CuAgSb2O4 (Pmn21)

CuAgSb2O4 was built from CuSbS2 (Pnma) by replacing 50% of the Cu by Ag in an ordered pattern, then replacing S by O.

How was it computed?
Structure relaxed by r2SCAN in the program VASP. Also run on that structure: the hybrid HSE06 (VASP). Relaxed separately: PBEsol (Quantum ESPRESSO).

Computing times, on virtual CPUs of a shared Intel Xeon server
Method | k-points | One run
r2SCAN (VASP) | 5×8×2 | not given
PBEsol (Quantum ESPRESSO) | 5×8×2 | 4.9 min on 8 CPUs
mTASK (VASP) | 5×8×2 | not given
B3LYP (VASP) | 3×4×1 | not given
HSE06 (VASP) | 3×4×1 | not given
One run is the wall time to compute the 16-atom cell from scratch, at fixed geometry with those k-points, plus any analysis of its bands, orbitals and charges, which differs between methods.

A machine-learned potential finds that this structure, once disturbed, distorts and gains at least 36 meV per atom. Spin-orbit coupling is left out of the properties listed below, though the crystal holds Sb.

What does the calculation predict?
Property | r2SCAN | HSE06 | PBEsol
Band gap (eV) | 0.22 | 1.27 | 0.23
Formation energy (eV/atom) | −0.868 | n/a | −0.759
Volume per atom (Å³) | 14.70 | n/a | 14.24

The r2SCAN gap is so narrow that the bands may be crossed or inverted. mBJ in the program VASP has no result, as it failed a test of convergence.

What is known of its stability?
At 0 K, the machine-learned potential MACE-MPA-0 finds it unstable, with imaginary vibration in a supercell of 64 atoms (down to 50i cm⁻¹).

Where are the atoms?
The crystal is orthorhombic (Pmn21). Its primitive cell in extended XYZ format, in Å:
16
Lattice="5.4367 0 0 0 3.4016 0 0 0 12.7175" pbc="T T T"
O 3.447 0.85 10.726
O 1.289 2.551 2.156
O 4.708 2.551 4.367
O 1.43 0.85 8.515
O 4.795 0.85 0.795
O 0.338 2.551 11.233
O 3.36 2.551 7.154
O 2.38 0.85 4.874
Ag 4.395 0.85 8.695
Ag 3.76 2.551 2.336
Cu 1.355 2.551 4.428
Cu 1.363 0.85 10.786
Sb 4.218 0.85 5.532
Sb 1.416 2.551 7.307
Sb 3.937 2.551 11.89
Sb 1.302 0.85 0.948